Crystal record: Mg2Pb3Se3S2 (Imm2)

Mg2Pb3Se3S2 was built from Mg2Pb3Se3Te2 (Imm2; itself made from PbSe by substitution) by replacing Te by S.

VASP relaxed the cell in r2SCAN, with PBE PAW potentials (Mg, S, Se, Pb_d), a 450 eV cutoff, Gaussian smearing of 0.02 eV. That geometry also served for the hybrid HSE06 (VASP). A copy was also relaxed with PBEsol (VASP).

Computing times, on virtual CPUs of a shared Intel Xeon server
Method | k-points | One run
r2SCAN (VASP) | 6×6×6 | not given
PBEsol (VASP) | 6×6×6 | not given
TASK (GPAW) | 6×6×6 | 20 min on 6 CPUs
r2SCAN0 (VASP) | 3×3×3 | not given
HSE06 (VASP) | 3×3×3 | not given
One run is the wall time to compute the 10-atom cell from scratch, at fixed geometry with those k-points, plus any analysis of its bands, orbitals and charges, which differs between methods.

A machine-learned potential finds that this structure, once disturbed, distorts and gains at least 8 meV per atom. Spin-orbit coupling is left out of the properties listed below, though the crystal holds Pb. The formation energy's elemental references include the S8 molecule. Optical values are for the mean permittivity over polarisations, from direct transitions, broadened by 0.1 eV or more, and lack excitons, local fields and phonons. They have a k-mesh of their own (8×8×8), which can leave them a few per cent off. For HSE06 they come from the transitions of r2SCAN, all moved by the difference between the direct gaps, which can jump by a few tenths of an eV where that gap changes its k-point or its bands. The onset of absorption is not the band gap. In tests on known crystals, it was typically 23% too low in PBEsol and 8% too low in r2SCAN, but 9% too high with the hybrid HSE06.

The crystal is orthorhombic (Imm2). Its primitive cell in POSCAR format:
Mg2Pb3Se3S2
1.0
-4.0549 0 0
0 5.9295 0
2.0275 -2.9647 -10.4137
Mg Se S Pb
2 3 2 3
Direct
0.9943 0.9943 0.9885
0.7969 0.7969 0.5938
0.5797 0.0797 0.1593
0.7995 0.2995 0.599
0.3998 0.8998 0.7995
0.0046 0.5046 0.0091
0.2198 0.7198 0.4395
0.6007 0.6007 0.2013
0.1993 0.1993 0.3986
0.4056 0.4056 0.8111

At 0 K, the machine-learned potential PET-OMat-S finds it unstable, with imaginary vibration at the zone centre (down to 129i cm⁻¹).

Property | Method and value
Band gap (eV) | r2SCAN gives 1.01, HSE06 gives 1.17, PBEsol gives 0.68
Formation energy (eV/atom) | r2SCAN gives −0.940, PBEsol gives −0.793
Volume per atom (Å³) | r2SCAN gives 25.04, PBEsol gives 24.32
Onset of strong absorption (10 per μm), in eV | r2SCAN gives 2.22, HSE06 gives 2.37, PBEsol gives 1.83

In r2SCAN the gap is indirect; the valence edge is mainly Se p and Pb s; the conduction edge is mainly Pb p. TASK in the program GPAW disagrees on the band gap, giving 1.62 eV.